Relaxed structures: V2Re2STe7

In V2Re2STe7, every V atom was replaced by Zr, Nb, Sn or Ta. Each began in the structure of V2Re2STe7, and the atoms and the lattice relaxed within its symmetry.

V2Re2STe7 (P3m1), spin-polarized, unstable to distortion according to a learned potential, relaxed in r2SCAN+rVV10:
{"group": "P3m1", "cell": {"a": 3.581, "c": 26.805}, "sites": [["Re", "1b", "1/3", "2/3", 0.1336], ["Re", "1c", "2/3", "1/3", 0.8789], ["S", "1b", "1/3", "2/3", 0.311], ["Te", "1b", "1/3", "2/3", 0.4263], ["Te", "1b", "1/3", "2/3", 0.8148], ["Te", "1b", "1/3", "2/3", 0.9428], ["Te", "1c", "2/3", "1/3", 0.0698], ["Te", "1c", "2/3", "1/3", 0.1979], ["Te", "1c", "2/3", "1/3", 0.5575], ["Te", "1c", "2/3", "1/3", 0.687], ["V", "1b", "1/3", "2/3", 0.6222], ["V", "1c", "2/3", "1/3", 0.3583]]}

V2Re2STe7 (P3m1), spin-polarized, unstable to distortion according to a learned potential, relaxed in rVV10:
{"group": "P3m1", "cell": {"a": 3.632, "c": 26.883}, "sites": [["Re", "1b", "1/3", "2/3", 0.1337], ["Re", "1c", "2/3", "1/3", 0.878], ["S", "1b", "1/3", "2/3", 0.3118], ["Te", "1b", "1/3", "2/3", 0.4279], ["Te", "1b", "1/3", "2/3", 0.8129], ["Te", "1b", "1/3", "2/3", 0.9429], ["Te", "1c", "2/3", "1/3", 0.0689], ["Te", "1c", "2/3", "1/3", 0.1989], ["Te", "1c", "2/3", "1/3", 0.5568], ["Te", "1c", "2/3", "1/3", 0.6874], ["V", "1b", "1/3", "2/3", 0.6221], ["V", "1c", "2/3", "1/3", 0.3588]]}

Zr2Re2STe7 (P3m1), unstable to distortion according to a learned potential, relaxed in rVV10:
{"group": "P3m1", "cell": {"a": 3.791, "c": 27.112}, "sites": [["Re", "1b", "1/3", "2/3", 0.1285], ["Re", "1c", "2/3", "1/3", 0.8816], ["S", "1b", "1/3", "2/3", 0.3038], ["Te", "1b", "1/3", "2/3", 0.43], ["Te", "1b", "1/3", "2/3", 0.8197], ["Te", "1b", "1/3", "2/3", 0.9428], ["Te", "1c", "2/3", "1/3", 0.0673], ["Te", "1c", "2/3", "1/3", 0.1901], ["Te", "1c", "2/3", "1/3", 0.5559], ["Te", "1c", "2/3", "1/3", 0.6981], ["Zr", "1b", "1/3", "2/3", 0.6264], ["Zr", "1c", "2/3", "1/3", 0.3558]]}

Nb2Re2STe7 (P3m1), spin-polarized, unstable to distortion according to a learned potential, relaxed in rVV10:
{"group": "P3m1", "cell": {"a": 3.68, "c": 27.048}, "sites": [["Nb", "1b", "1/3", "2/3", 0.6243], ["Nb", "1c", "2/3", "1/3", 0.3589], ["Re", "1b", "1/3", "2/3", 0.131], ["Re", "1c", "2/3", "1/3", 0.879], ["S", "1b", "1/3", "2/3", 0.3076], ["Te", "1b", "1/3", "2/3", 0.4302], ["Te", "1b", "1/3", "2/3", 0.8151], ["Te", "1b", "1/3", "2/3", 0.9421], ["Te", "1c", "2/3", "1/3", 0.0679], ["Te", "1c", "2/3", "1/3", 0.1948], ["Te", "1c", "2/3", "1/3", 0.5555], ["Te", "1c", "2/3", "1/3", 0.6936]]}

Sn2Re2STe7 (P3m1), unstable to distortion according to a learned potential, relaxed in rVV10:
{"group": "P3m1", "cell": {"a": 3.815, "c": 27.875}, "sites": [["Re", "1b", "1/3", "2/3", 0.1243], ["Re", "1c", "2/3", "1/3", 0.8848], ["S", "1b", "1/3", "2/3", 0.2942], ["Sn", "1b", "1/3", "2/3", 0.6355], ["Sn", "1c", "2/3", "1/3", 0.3475], ["Te", "1b", "1/3", "2/3", 0.4556], ["Te", "1b", "1/3", "2/3", 0.8252], ["Te", "1b", "1/3", "2/3", 0.9441], ["Te", "1c", "2/3", "1/3", 0.065], ["Te", "1c", "2/3", "1/3", 0.1841], ["Te", "1c", "2/3", "1/3", 0.534], ["Te", "1c", "2/3", "1/3", 0.7058]]}

Ta2Re2STe7 (P3m1), spin-polarized, unstable to distortion according to a learned potential, relaxed in rVV10:
{"group": "P3m1", "cell": {"a": 3.675, "c": 27.104}, "sites": [["Re", "1b", "1/3", "2/3", 0.1306], ["Re", "1c", "2/3", "1/3", 0.879], ["S", "1b", "1/3", "2/3", 0.3079], ["Ta", "1b", "1/3", "2/3", 0.6245], ["Ta", "1c", "2/3", "1/3", 0.3594], ["Te", "1b", "1/3", "2/3", 0.4301], ["Te", "1b", "1/3", "2/3", 0.8153], ["Te", "1b", "1/3", "2/3", 0.9421], ["Te", "1c", "2/3", "1/3", 0.0674], ["Te", "1c", "2/3", "1/3", 0.1943], ["Te", "1c", "2/3", "1/3", 0.5559], ["Te", "1c", "2/3", "1/3", 0.6933]]}

Ta2Re2STe7 (P3m1), held on the lattice of V2Re2STe7, spin-polarized, relaxed in r2SCAN+rVV10:
{"group": "P3m1", "cell": {"a": 3.583, "c": 26.794}, "sites": [["Re", "1b", "1/3", "2/3", 0.1298], ["Re", "1c", "2/3", "1/3", 0.8796], ["S", "1b", "1/3", "2/3", 0.3075], ["Ta", "1b", "1/3", "2/3", 0.6247], ["Ta", "1c", "2/3", "1/3", 0.3597], ["Te", "1b", "1/3", "2/3", 0.4304], ["Te", "1b", "1/3", "2/3", 0.8157], ["Te", "1b", "1/3", "2/3", 0.9434], ["Te", "1c", "2/3", "1/3", 0.066], ["Te", "1c", "2/3", "1/3", 0.1937], ["Te", "1c", "2/3", "1/3", 0.5558], ["Te", "1c", "2/3", "1/3", 0.6938]]}

Ta2Re2STe7 (P3m1), held on the lattice of V2Re2STe7, spin-polarized, relaxed in rVV10:
{"group": "P3m1", "cell": {"a": 3.632, "c": 26.883}, "sites": [["Re", "1b", "1/3", "2/3", 0.1307], ["Re", "1c", "2/3", "1/3", 0.879], ["S", "1b", "1/3", "2/3", 0.3072], ["Ta", "1b", "1/3", "2/3", 0.6242], ["Ta", "1c", "2/3", "1/3", 0.3598], ["Te", "1b", "1/3", "2/3", 0.4312], ["Te", "1b", "1/3", "2/3", 0.814], ["Te", "1b", "1/3", "2/3", 0.9434], ["Te", "1c", "2/3", "1/3", 0.0661], ["Te", "1c", "2/3", "1/3", 0.1957], ["Te", "1c", "2/3", "1/3", 0.5546], ["Te", "1c", "2/3", "1/3", 0.6941]]}
